In4AuSb4As (Imm2)

In4AuSb4As was built from In4GaSb5 (Imm2; itself made from GaAl4Sb5 by substitution) by replacing Ga by Au, then replacing 20% of the Sb by As in an ordered pattern.

Method
The geometry is from r2SCAN (500 eV cutoff) under symmetry constraints. Values from PBEsol and the machine-learned potential MACE-MPA-0 follow a separate relaxation.

Computing times, on virtual CPUs of a shared AMD EPYC server
Method | k-points | One run
r2SCAN | 6×6×6 | 2.9 min on 1 CPU
PBEsol | 6×6×6 | 1.8 min on 1 CPU
MACE-MPA-0 | n/a | under 1 s on 1 CPU
One run is the wall time to compute the 10-atom cell from scratch, at fixed geometry with those k-points, plus any analysis of its bands, orbitals and charges, which differs between methods.

The density of states is a broadened average over interpolated bands, and can be 20% or more from the value at the Fermi level itself.

Properties
Property | Method and value
Formation energy (eV/atom) | r2SCAN gives −0.119, PBEsol gives 0.011, MACE-MPA-0 gives −0.066
Volume per atom (Å³) | r2SCAN gives 32.52, PBEsol gives 31.95, MACE-MPA-0 gives 33.45
Bulk modulus (GPa) | PBEsol gives 48, MACE-MPA-0 gives 44
Density of states within 0.4 eV of E_F (states/eV per atom) | r2SCAN gives 0.40, PBEsol gives 0.40

It has no band gap in r2SCAN. The hybrid HSE06 in a DFT program has no result, as it relaxes the crystal to another structure.

Stability
At 0 K, r2SCAN finds no imaginary vibration at the zone centre. Its r2SCAN energy of mixing from In4AuSb5 and In4AuAs5 in the Imm2 structure is +19 meV/atom.

Structure
data_In4AuSb4As
_symmetry_space_group_name_H-M 'Imm2'
_symmetry_Int_Tables_number 44
_cell_length_a 4.557
_cell_length_b 22.288
_cell_length_c 6.403
_cell_angle_alpha 90
_cell_angle_beta 90
_cell_angle_gamma 90
loop_
_atom_site_label
_atom_site_fract_x
_atom_site_fract_y
_atom_site_fract_z
Au1 0 0 0.9495
In1 0 0.4102 0.0098
In2 0 0.1949 0.0077
As1 0 0.5 0.2815
Sb1 0 0.0872 0.2452
Sb2 0 0.3022 0.2467